Relaxed structures: Nb2In

In Nb2In, every In atom was replaced by Mg, Al or Ga. Each began in the structure of Nb2In, and the atoms and the lattice relaxed within its symmetry.

Nb2In (I4/mmm), relaxed in PBEsol:
{"group": "I4/mmm", "cell": {"a": 3.472, "c": 9.38}, "sites": [["In", "2a", 0, 0, 0], ["Nb", "4e", 0, 0, 0.3202]]}

Nb2In (I4/mmm), relaxed in HSE06:
{"group": "I4/mmm", "cell": {"a": 3.48, "c": 9.53}, "sites": [["In", "2a", 0, 0, 0], ["Nb", "4e", 0, 0, 0.3175]]}

Nb2In (I4/mmm), relaxed in HISS:
{"group": "I4/mmm", "cell": {"a": 3.474, "c": 9.495}, "sites": [["In", "2a", 0, 0, 0], ["Nb", "4e", 0, 0, 0.3181]]}

Nb2Mg (I4/mmm), relaxed in PBEsol:
{"group": "I4/mmm", "cell": {"a": 3.435, "c": 9.458}, "sites": [["Mg", "2a", 0, 0, 0], ["Nb", "4e", 0, 0, 0.3161]]}

Nb2Mg (I4/mmm), relaxed in HSE06:
{"group": "I4/mmm", "cell": {"a": 3.455, "c": 9.538}, "sites": [["Mg", "2a", 0, 0, 0], ["Nb", "4e", 0, 0, 0.3151]]}

Nb2Mg (I4/mmm), relaxed in HISS:
{"group": "I4/mmm", "cell": {"a": 3.456, "c": 9.576}, "sites": [["Mg", "2a", 0, 0, 0], ["Nb", "4e", 0, 0, 0.315]]}

Nb2Al (I4/mmm), relaxed in r2SCAN:
{"group": "I4/mmm", "cell": {"a": 3.449, "c": 8.79}, "sites": [["Al", "2a", 0, 0, 0], ["Nb", "4e", 0, 0, 0.3331]]}

Nb2Al (I4/mmm), relaxed in PBEsol:
{"group": "I4/mmm", "cell": {"a": 3.432, "c": 8.685}, "sites": [["Al", "2a", 0, 0, 0], ["Nb", "4e", 0, 0, 0.3329]]}

Nb2Al (I4/mmm), relaxed in HSE06:
{"group": "I4/mmm", "cell": {"a": 3.426, "c": 8.843}, "sites": [["Al", "2a", 0, 0, 0], ["Nb", "4e", 0, 0, 0.3319]]}

Nb2Al (I4/mmm), relaxed in HISS:
{"group": "I4/mmm", "cell": {"a": 3.409, "c": 8.957}, "sites": [["Al", "2a", 0, 0, 0], ["Nb", "4e", 0, 0, 0.3287]]}

Nb2Ga (I4/mmm), relaxed in r2SCAN:
{"group": "I4/mmm", "cell": {"a": 3.438, "c": 8.697}, "sites": [["Ga", "2a", 0, 0, 0], ["Nb", "4e", 0, 0, 0.3354]]}

Nb2Ga (I4/mmm), relaxed in PBEsol:
{"group": "I4/mmm", "cell": {"a": 3.419, "c": 8.593}, "sites": [["Ga", "2a", 0, 0, 0], ["Nb", "4e", 0, 0, 0.3353]]}

Nb2Ga (I4/mmm), relaxed in HSE06:
{"group": "I4/mmm", "cell": {"a": 3.422, "c": 8.722}, "sites": [["Ga", "2a", 0, 0, 0], ["Nb", "4e", 0, 0, 0.3347]]}

Nb2Ga (I4/mmm), relaxed in HISS:
{"group": "I4/mmm", "cell": {"a": 3.408, "c": 8.737}, "sites": [["Ga", "2a", 0, 0, 0], ["Nb", "4e", 0, 0, 0.3348]]}

Nb2Al (I4/mmm), held on the lattice of Nb2In, relaxed in r2SCAN:
{"group": "I4/mmm", "cell": {"a": 3.499, "c": 9.488}, "sites": [["Al", "2a", 0, 0, 0], ["Nb", "4e", 0, 0, 0.3251]]}

Nb2Al (I4/mmm), held on the lattice of Nb2In, relaxed in PBEsol:
{"group": "I4/mmm", "cell": {"a": 3.472, "c": 9.38}, "sites": [["Al", "2a", 0, 0, 0], ["Nb", "4e", 0, 0, 0.3249]]}

Nb2Al (I4/mmm), held on the lattice of Nb2In, relaxed in HSE06:
{"group": "I4/mmm", "cell": {"a": 3.48, "c": 9.531}, "sites": [["Al", "2a", 0, 0, 0], ["Nb", "4e", 0, 0, 0.3222]]}

Nb2Al (I4/mmm), held on the lattice of Nb2In, relaxed in HISS:
{"group": "I4/mmm", "cell": {"a": 3.474, "c": 9.495}, "sites": [["Al", "2a", 0, 0, 0], ["Nb", "4e", 0, 0, 0.3229]]}
